Computed properties of Au4Ag2ZnCd (I4/mmm)

Au4Ag2ZnCd was built from Au2AgZn (Pmmm) by replacing 50% of the Zn by Cd in an ordered pattern.

Method
We optimised the atoms and lattice with plane-wave r2SCAN in our DFT code, keeping the symmetry. For comparison we relaxed it with the hybrid HSE06 (our DFT code) and PBEsol (our DFT code).

Computing times, on virtual CPUs of a shared AMD EPYC server
Method | k-points | One run
r2SCAN (our DFT code) | 10×10×10 | 2 min on 1 CPU
r2SCAN (VASP) | 10×10×10 | not given
PBEsol (our DFT code) | 10×10×10 | 78 s on 1 CPU
r2SCAN+rVV10 (VASP) | 10×10×10 | not given
TM (VASP) | 10×10×10 | not given
HSE06 (our DFT code) | 8×8×8 | 92 s on 12 CPUs
RPA@r2SCAN (VASP) | n/a | not given
One run is the wall time to compute the 8-atom cell from scratch, at fixed geometry with those k-points, plus any analysis of its bands, orbitals and charges, which differs between methods. The RPA's time for a cell covers about twenty starts of its program, on the primitive cell and several k-meshes, which count as one run.

HSE06 tends to make a metal's bands too wide and its moments too large, so a GGA is often nearer to measurement. The density of states is a broadened average over interpolated bands, and can be 20% or more from the value at the Fermi level itself.

Structure
The crystal is tetragonal (I4/mmm). Its primitive cell in POSCAR format:
Au4Ag2ZnCd
1.0
-2.9691 2.9691 0
-2.9691 -2.9691 0
2.9691 0 7.853
Cd Zn Ag Au
1 1 2 4
Direct
0.25 0.25 0.5
0.75 0.75 0.5
0.0002 0.0002 0.0004
0.4998 0.4998 0.9996
0.1288 0.6288 0.2576
0.6288 0.1288 0.2576
0.3712 0.8712 0.7424
0.8712 0.3712 0.7424

Stability
At 0 K, r2SCAN finds no imaginary vibration at the zone centre. The RPA's numerical error is about 5 meV per atom in a crystal with a clear gap and 15 in one without, or at times three times that, so it doesn't resolve smaller differences. In RPA@r2SCAN (VASP), at the r2SCAN geometry, this crystal's formation energy from the elements is −0.124 eV/atom.

Properties
Property | Method and value
Formation energy (eV/atom) | r2SCAN gives −0.127, HSE06 gives −0.131, PBEsol gives −0.116
Volume per atom (Å³) | r2SCAN gives 17.31, HSE06 gives 17.51, PBEsol gives 16.79
Bulk modulus (GPa) | HSE06 gives 112, PBEsol gives 137
Density of states within 0.4 eV of E_F (states/eV per atom) | r2SCAN gives 0.27, HSE06 gives 0.23, PBEsol gives 0.29
Shear modulus (GPa) | PBEsol gives 26
Debye temperature from elasticity (K) | PBEsol gives 176

It has no band gap in r2SCAN. It has none in HSE06 either.